Zr3Ir4Ge4 (Immm)

This crystal was built from Zr3Ni4Ge4 (Immm) by replacing Ni by Ir.

We optimised the atoms and lattice with plane-wave r2SCAN in VASP, keeping the symmetry. For comparison we relaxed it with the machine-learned potential PET-OMat-S.

Computing times, on virtual CPUs of a shared Intel Xeon server
Method | k-points | One run
r2SCAN (VASP) | 8×8×8 | not given
r2SCAN (GPAW) | 8×8×8 | 25 min on 8 CPUs
PET-OMat-S | n/a | under 1 s on 1 CPU
One run is the wall time to compute the 11-atom cell from scratch, at fixed geometry with those k-points, plus any analysis of its bands, orbitals and charges, which differs between methods.

The density of states is a broadened average over interpolated bands, and can be 20% or more from the value at the Fermi level itself.

The crystal is orthorhombic (Immm). Its primitive cell in extended XYZ format, in Å:
11
Lattice="-3.961 0 0 0 7.0083 0 1.9805 -3.5042 -6.6326" pbc="T T T"
Ir -1.981 5.575 -2.303
Ir 0 -2.071 -4.33
Ir -1.981 1.433 -2.303
Ir 0 2.071 -4.33
Ge -1.981 4.855 0
Ge -1.981 2.153 0
Ge -1.981 3.504 -3.752
Ge 0 0 -2.88
Zr 0 0 0
Zr 0 3.504 -1.65
Zr -1.981 0 -4.983

At 0 K, PET-OMat-S finds no imaginary vibration in a supercell of 22 atoms.

Property | r2SCAN | PET-OMat-S
Formation energy (eV/atom) | −0.811 | −0.738
Volume per atom (Å³) | 16.74 | 16.99
Bulk modulus (GPa) | n/a | 183
Density of states within 0.4 eV of E_F (states/eV per atom) | 0.45 | n/a

It has no band gap in r2SCAN, and the states at the Fermi level are mainly Ir d and Zr d.